Relaxed structures: K2TlBr3

In K2TlBr3, every K atom was replaced by Na, Rb or Cs. Each began in the structure of K2TlBr3, and the atoms and the lattice relaxed within its symmetry.

K2TlBr3 (Immm), relaxed in r2SCAN (VASP):
{"group": "Immm", "cell": {"a": 4.683, "b": 6.63, "c": 14.114}, "sites": [["Br", "2d", 0, 0.5, 0], ["Br", "4j", 0, 0.5, 0.33], ["K", "4i", 0, 0, 0.3346], ["Tl", "2a", 0, 0, 0]]}

K2TlBr3 (Immm), relaxed in mBEEF (VASP):
{"group": "Immm", "cell": {"a": 4.74, "b": 6.696, "c": 14.241}, "sites": [["Br", "2d", 0, 0.5, 0], ["Br", "4j", 0, 0.5, 0.3287], ["K", "4i", 0, 0, 0.3346], ["Tl", "2a", 0, 0, 0]]}

K2TlBr3 (Immm), relaxed in vdW-DF2 (SIESTA):
{"group": "Immm", "cell": {"a": 4.776, "b": 6.768, "c": 14.381}, "sites": [["Br", "2d", 0, 0.5, 0], ["Br", "4j", 0, 0.5, 0.3266], ["K", "4i", 0, 0, 0.3352], ["Tl", "2a", 0, 0, 0]]}

Na2TlBr3 (Immm), relaxed in r2SCAN (VASP):
{"group": "Immm", "cell": {"a": 4.302, "b": 6.354, "c": 13.294}, "sites": [["Br", "2d", 0, 0.5, 0], ["Br", "4j", 0, 0.5, 0.3133], ["Na", "4i", 0, 0, 0.3352], ["Tl", "2a", 0, 0, 0]]}

Na2TlBr3 (Immm), relaxed in mBEEF (VASP):
{"group": "Immm", "cell": {"a": 4.363, "b": 6.381, "c": 13.284}, "sites": [["Br", "2d", 0, 0.5, 0], ["Br", "4j", 0, 0.5, 0.3111], ["Na", "4i", 0, 0, 0.3341], ["Tl", "2a", 0, 0, 0]]}

Rb2TlBr3 (Immm), relaxed in r2SCAN (VASP):
{"group": "Immm", "cell": {"a": 4.839, "b": 6.835, "c": 14.514}, "sites": [["Br", "2d", 0, 0.5, 0], ["Br", "4j", 0, 0.5, 0.338], ["Rb", "4i", 0, 0, 0.3333], ["Tl", "2a", 0, 0, 0]]}

Rb2TlBr3 (Immm), relaxed in mBEEF (VASP):
{"group": "Immm", "cell": {"a": 4.895, "b": 6.913, "c": 14.664}, "sites": [["Br", "2d", 0, 0.5, 0], ["Br", "4j", 0, 0.5, 0.3365], ["Rb", "4i", 0, 0, 0.3335], ["Tl", "2a", 0, 0, 0]]}

Cs2TlBr3 (Immm), relaxed in r2SCAN (VASP):
{"group": "Immm", "cell": {"a": 5.001, "b": 7.121, "c": 15.073}, "sites": [["Br", "2d", 0, 0.5, 0], ["Br", "4j", 0, 0.5, 0.3485], ["Cs", "4i", 0, 0, 0.3307], ["Tl", "2a", 0, 0, 0]]}

Cs2TlBr3 (Immm), relaxed in mBEEF (VASP):
{"group": "Immm", "cell": {"a": 5.067, "b": 7.222, "c": 15.239}, "sites": [["Br", "2d", 0, 0.5, 0], ["Br", "4j", 0, 0.5, 0.3466], ["Cs", "4i", 0, 0, 0.3316], ["Tl", "2a", 0, 0, 0]]}

Cs2TlBr3 (Immm), relaxed in vdW-DF2 (SIESTA):
{"group": "Immm", "cell": {"a": 5.072, "b": 7.202, "c": 15.255}, "sites": [["Br", "2d", 0, 0.5, 0], ["Br", "4j", 0, 0.5, 0.3439], ["Cs", "4i", 0, 0, 0.3314], ["Tl", "2a", 0, 0, 0]]}

Rb2TlBr3 (Immm), held on the lattice of K2TlBr3, relaxed in PBEsol (VASP):
{"group": "Immm", "cell": {"a": 4.636, "b": 6.546, "c": 13.935}, "sites": [["Br", "2d", 0, 0.5, 0], ["Br", "4j", 0, 0.5, 0.3384], ["Rb", "4i", 0, 0, 0.3328], ["Tl", "2a", 0, 0, 0]]}

Rb2TlBr3 (Immm), held on the lattice of K2TlBr3, relaxed in r2SCAN (VASP):
{"group": "Immm", "cell": {"a": 4.683, "b": 6.629, "c": 14.114}, "sites": [["Br", "2d", 0, 0.5, 0], ["Br", "4j", 0, 0.5, 0.3371], ["Rb", "4i", 0, 0, 0.333], ["Tl", "2a", 0, 0, 0]]}

Rb2TlBr3 (Immm), held on the lattice of K2TlBr3, relaxed in mBEEF (VASP):
{"group": "Immm", "cell": {"a": 4.74, "b": 6.694, "c": 14.243}, "sites": [["Br", "2d", 0, 0.5, 0], ["Br", "4j", 0, 0.5, 0.3364], ["Rb", "4i", 0, 0, 0.3332], ["Tl", "2a", 0, 0, 0]]}
